Relaxed structures: Cu6PAs

One point defect at a time was put into Cu6PAs: Cu vacancy (next to 8 Cu and 4 P); As-on-Cu antisite (next to 4 As and 8 Cu). The perfect cell has 32 atoms. Its lattice was held, and the atoms relaxed.

A neutral Cu vacancy (next to 8 Cu and 4 P) in Cu6PAs (P4/mmm), 32-atom cell, relaxed in PBEsol (VASP):
{"group": "I4/mmm", "cell": {"a": 7.294, "c": 14.535}, "sites": [["As", "8f", 0.25, 0.25, 0.25], ["Cu", "2a", 0, 0, 0], ["Cu", "4c", 0, 0.5, 0], ["Cu", "4d", 0, 0.5, 0.25], ["Cu", "4e", 0, 0, 0.2548], ["Cu", "16n", 0, 0.2444, 0.3859], ["Cu", "16n", 0, 0.2507, 0.1216], ["P", "8h", 0.2482, 0.2482, 0]]}

A neutral As-on-Cu antisite (next to 4 As and 8 Cu) in Cu6PAs (P4/mmm), 32-atom cell, relaxed in PBEsol (VASP):
{"group": "I4/mmm", "cell": {"a": 7.294, "c": 14.535}, "sites": [["As", "2b", 0, 0, 0.5], ["As", "8h", 0.2394, 0.2394, 0], ["Cu", "2a", 0, 0, 0], ["Cu", "4c", 0, 0.5, 0], ["Cu", "4d", 0, 0.5, 0.25], ["Cu", "4e", 0, 0, 0.2511], ["Cu", "16n", 0, 0.2492, 0.1311], ["Cu", "16n", 0, 0.2542, 0.3693], ["P", "8f", 0.25, 0.25, 0.25]]}
